Relaxed structures: RhCo4Ag

Biaxial strain was applied to RhCo4Ag in the (10-10) plane. Positive strain is tensile. The atoms and the rest of the lattice relaxed, so that the only stress is the imposed one.

RhCo4Ag (P-6), +1.5% biaxial strain in the (10-10) plane, spin-polarized, relaxed in PBE (VASP):
{"group": "Pm", "cell": {"a": 4.563, "b": 4.25, "c": 4.563, "beta": 118.6}, "sites": [["Ag", "1b", 0.3294, 0.5, 0.6646], ["Co", "1a", 0.3297, 0, 0.0255], ["Co", "1a", 0.7002, 0, 0.6776], ["Co", "1a", 0.9786, 0, 0.3046], ["Co", "1b", 0.997, 0.5, 0.9985], ["Rh", "1b", 0.6651, 0.5, 0.3293]]}

RhCo4Ag (P-6), +3% biaxial strain in the (10-10) plane, spin-polarized, relaxed in PBE (VASP):
{"group": "Pm", "cell": {"a": 4.545, "b": 4.313, "c": 4.545, "beta": 117.32}, "sites": [["Ag", "1b", 0.3258, 0.5, 0.6629], ["Co", "1a", 0.3341, 0, 0.0277], ["Co", "1a", 0.7025, 0, 0.6804], ["Co", "1a", 0.9795, 0, 0.3058], ["Co", "1b", 0.9944, 0.5, 0.9975], ["Rh", "1b", 0.6637, 0.5, 0.3257]]}

RhCo4Ag (P-6), +4.5% biaxial strain in the (10-10) plane, spin-polarized, relaxed in PBE (VASP):
{"group": "Pm", "cell": {"a": 4.533, "b": 4.376, "c": 4.534, "beta": 116.13}, "sites": [["Ag", "1b", 0.3225, 0.5, 0.6614], ["Co", "1a", 0.3388, 0, 0.0306], ["Co", "1a", 0.7053, 0, 0.6834], ["Co", "1a", 0.9787, 0, 0.3052], ["Co", "1b", 0.992, 0.5, 0.9968], ["Rh", "1b", 0.6626, 0.5, 0.3226]]}

RhCo4Ag (P-6), +4.5% biaxial strain in the (10-10) plane, other dimensions held, spin-polarized, relaxed in PBE (VASP):
{"group": "Pm", "cell": {"a": 4.642, "b": 4.376, "c": 4.642, "beta": 117.79}, "sites": [["Ag", "1b", 0.3272, 0.5, 0.6639], ["Co", "1a", 0.3338, 0, 0.0415], ["Co", "1a", 0.7154, 0, 0.6781], ["Co", "1a", 0.9636, 0, 0.2903], ["Co", "1b", 0.9952, 0.5, 0.999], ["Rh", "1b", 0.6648, 0.5, 0.3272]]}
